Tetragonal GePbC from first principles

GePbC was derived from GeSiC (I41md; itself made from Si by substitution) by replacing Si by Pb.

How was it computed?
The geometry is from r2SCAN (our DFT code, 500 eV cutoff) under symmetry constraints. Values from the hybrid HSE06 (our DFT code), PBEsol (Quantum ESPRESSO) and the machine-learned potential PET-MAD-S 1.6 follow a separate relaxation.

Computing times, on virtual CPUs of a shared Intel Xeon server
Method | k-points | One run
r2SCAN (our DFT code) | 11×11×11 | 2.6 min on 1 CPU
r2SCAN (VASP) | 11×11×11 | not given
PBEsol (Quantum ESPRESSO) | 11×11×11 | not given
r2SCAN+SOC (VASP) | 11×11×11 | not given
TASK (VASP) | 11×11×11 | not given
HSE06 (our DFT code) | 9×9×9 | 93 s on 8 CPUs
HSE12 (our DFT code) | 9×9×9 | 1.8 min on 8 CPUs
PET-MAD-S 1.6 | n/a | under 1 s on 1 CPU
One run is the wall time to compute the 6-atom cell from scratch, at fixed geometry with those k-points, plus any analysis of its bands, orbitals and charges, which differs between methods.

The cell's proportions changed by 36% as it relaxed. A machine-learned potential finds that this structure, once disturbed, distorts and gains at least 45 meV per atom. The formation energy's elemental references include diamond-cubic C. HSE06 tends to make a metal's bands too wide and its moments too large, so a GGA is often nearer to measurement. The density of states is a broadened average over interpolated bands, and can be 20% or more from the value at the Fermi level itself.

What does the calculation predict?
Property | r2SCAN | HSE06 | PBEsol | PET-MAD-S 1.6
Formation energy (eV/atom) | 0.930 | 1.040 | 0.943 | 0.941
Volume per atom (Å³) | 20.50 | 20.56 | 20.00 | 20.39
Density of states at E_F (states/eV per atom) | 0.48 | 0.41 | 0.48 | n/a
Highest phonon at Γ (cm⁻¹) | n/a | n/a | n/a | 667

It has no band gap in r2SCAN, and the states at the Fermi level are mainly Pb p, Ge p and C p. It has none in HSE06 or HSE12 either.

What is known of its stability?
At 0 K, local-orbital LDA in the program CP2K finds it unstable, with imaginary vibration at the zone centre (down to 71i cm⁻¹). In r2SCAN it is unstable against its elements.

Where are the atoms?
data_GePbC
_symmetry_space_group_name_H-M 'I41md'
_symmetry_Int_Tables_number 109
_cell_length_a 3.416
_cell_length_b 3.416
_cell_length_c 21.082
_cell_angle_alpha 90
_cell_angle_beta 90
_cell_angle_gamma 90
loop_
_atom_site_label
_atom_site_fract_x
_atom_site_fract_y
_atom_site_fract_z
C1 0 0 0.0725
Pb1 0 0 0.401
Ge1 0 0 0.7765